Relaxed structures: YCuSb2

Films of YCuSb2 with (100) faces were cut to different thicknesses. Each has the bulk's composition, and bare surfaces. The in-plane lattice was held at the bulk's, and all atoms relaxed.

YCuSb2 (P4/nmm), relaxed in r2SCAN (VASP):
{"group": "P4/nmm", "origin": 2, "cell": {"a": 4.268, "c": 10.048}, "sites": [["Cu", "2a", 0.25, 0.75, 0], ["Sb", "2b", 0.25, 0.75, 0.5], ["Sb", "2c", 0.25, 0.25, 0.1569], ["Y", "2c", 0.25, 0.25, 0.7466]]}

YCuSb2 (P4/nmm), relaxed in PBEsol (GPAW):
{"group": "P4/nmm", "origin": 2, "cell": {"a": 4.247, "c": 9.69}, "sites": [["Cu", "2a", 0.25, 0.75, 0], ["Sb", "2b", 0.25, 0.75, 0.5], ["Sb", "2c", 0.25, 0.25, 0.1611], ["Y", "2c", 0.25, 0.25, 0.75]]}

The (100) surface of YCuSb2 (P4/nmm), 4.3 Å film, relaxed in r2SCAN (VASP):
8
Lattice="4.2686 0 0 0 10.0494 0 0 0 15.1287" pbc="T T F"
Sb 0 0.482 5.637
Sb 2.134 5.397 6.64
Cu 2.134 9.589 6.88
Y 2.134 2.322 7.121
Y 0 7.727 8.007
Cu 0 0.46 8.249
Sb 0 4.652 8.489
Sb 2.134 9.568 9.492

The (100) surface of YCuSb2 (P4/nmm), 4.3 Å film, relaxed in PBEsol (GPAW):
8
Lattice="4.2471 0 0 0 9.6894 0 0 0 15.1287" pbc="T T F"
Sb 0 0.218 5.786
Sb 2.124 5.289 6.673
Cu 2.124 8.823 6.725
Y 2.124 2.106 6.966
Y 0 7.584 8.162
Cu 0 0.866 8.403
Sb 0 4.401 8.456
Sb 2.124 9.472 9.343

The (100) surface of YCuSb2 (P4/nmm), 6.4 Å film, relaxed in r2SCAN (VASP):
12
Lattice="4.2686 0 0 0 10.0494 0 0 0 17.2574" pbc="T T F"
Sb 0 1.057 6.151
Sb 2.134 5.205 6.356
Y 0 7.586 6.613
Cu 2.134 0.187 7.127
Cu 0 0.249 8.629
Y 2.134 2.688 8.629
Sb 0 5.138 8.629
Sb 2.134 8.184 8.629
Cu 2.134 0.187 10.131
Y 0 7.586 10.645
Sb 2.134 5.205 10.901
Sb 0 1.057 11.107

The (100) surface of YCuSb2 (P4/nmm), 6.4 Å film, relaxed in PBEsol (GPAW):
12
Lattice="4.2471 0 0 0 9.6894 0 0 0 17.2574" pbc="T T F"
Sb 0 1.166 6.217
Sb 2.124 4.998 6.399
Y 0 7.371 6.595
Cu 2.124 0.098 7.008
Cu 0 0.128 8.629
Y 2.124 2.55 8.629
Sb 0 4.963 8.629
Sb 2.124 7.834 8.629
Cu 2.124 0.098 10.25
Y 0 7.371 10.662
Sb 2.124 4.998 10.858
Sb 0 1.166 11.04

The (100) surface of YCuSb2 (P4/nmm), 8.5 Å film, relaxed in r2SCAN (VASP):
16
Lattice="4.2686 0 0 0 10.0494 0 0 0 19.3861" pbc="T T F"
Sb 0 0.896 6.278
Sb 2.134 5.233 6.279
Y 0 7.726 6.82
Cu 2.134 9.989 7.273
Y 2.134 2.646 8.25
Sb 0 5.108 8.401
Cu 0 9.925 8.831
Sb 2.134 8.132 8.987
Sb 0 1.917 10.399
Cu 2.134 0.124 10.555
Sb 2.134 4.941 10.985
Y 0 7.403 11.136
Cu 0 0.061 12.113
Y 2.134 2.323 12.566
Sb 0 4.817 13.107
Sb 2.134 9.154 13.108

The (100) surface of YCuSb2 (P4/nmm), 8.5 Å film, relaxed in PBEsol (GPAW):
16
Lattice="4.2471 0 0 0 9.6894 0 0 0 19.3861" pbc="T T F"
Sb 0 0.978 6.263
Sb 2.124 4.979 6.368
Y 0 7.411 6.774
Cu 2.124 9.605 7.071
Y 2.124 2.499 8.36
Sb 0 4.907 8.502
Cu 0 9.621 8.756
Sb 2.124 7.867 8.903
Sb 0 1.823 10.484
Cu 2.124 0.068 10.63
Sb 2.124 4.783 10.884
Y 0 7.19 11.026
Cu 0 0.084 12.315
Y 2.124 2.279 12.612
Sb 0 4.71 13.019
Sb 2.124 8.712 13.123

The (100) surface of YCuSb2 (P4/nmm), 10.6 Å film, relaxed in r2SCAN (VASP):
20
Lattice="4.2686 0 0 0 10.0494 0 0 0 21.5149" pbc="T T F"
Sb 2.134 5.282 6.224
Sb 0 1.044 6.267
Y 0 7.718 6.782
Cu 2.134 10.047 7.022
Sb 0 5.043 8.326
Y 2.134 2.599 8.456
Cu 0 0.078 8.807
Sb 2.134 8.402 8.899
Cu 2.134 0.245 10.757
Sb 0 1.838 10.757
Sb 2.134 4.868 10.757
Y 0 7.203 10.757
Sb 2.134 8.402 12.616
Cu 0 0.078 12.708
Y 2.134 2.599 13.059
Sb 0 5.043 13.189
Cu 2.134 10.047 14.493
Y 0 7.718 14.733
Sb 0 1.044 15.248
Sb 2.134 5.282 15.291

The (100) surface of YCuSb2 (P4/nmm), 10.6 Å film, relaxed in PBEsol (GPAW):
20
Lattice="4.2471 0 0 0 9.6894 0 0 0 21.5149" pbc="T T F"
Sb 0 1.105 6.315
Sb 2.124 5.028 6.316
Y 0 7.445 6.757
Cu 2.124 9.67 6.921
Sb 0 4.869 8.412
Y 2.124 2.473 8.486
Cu 0 0.064 8.804
Sb 2.124 8.055 8.837
Cu 2.124 0.168 10.757
Sb 0 1.781 10.757
Sb 2.124 4.737 10.757
Y 0 7.088 10.757
Cu 0 0.064 12.711
Sb 2.124 8.055 12.678
Y 2.124 2.473 13.029
Sb 0 4.869 13.103
Cu 2.124 9.67 14.594
Y 0 7.445 14.758
Sb 0 1.105 15.2
Sb 2.124 5.028 15.199
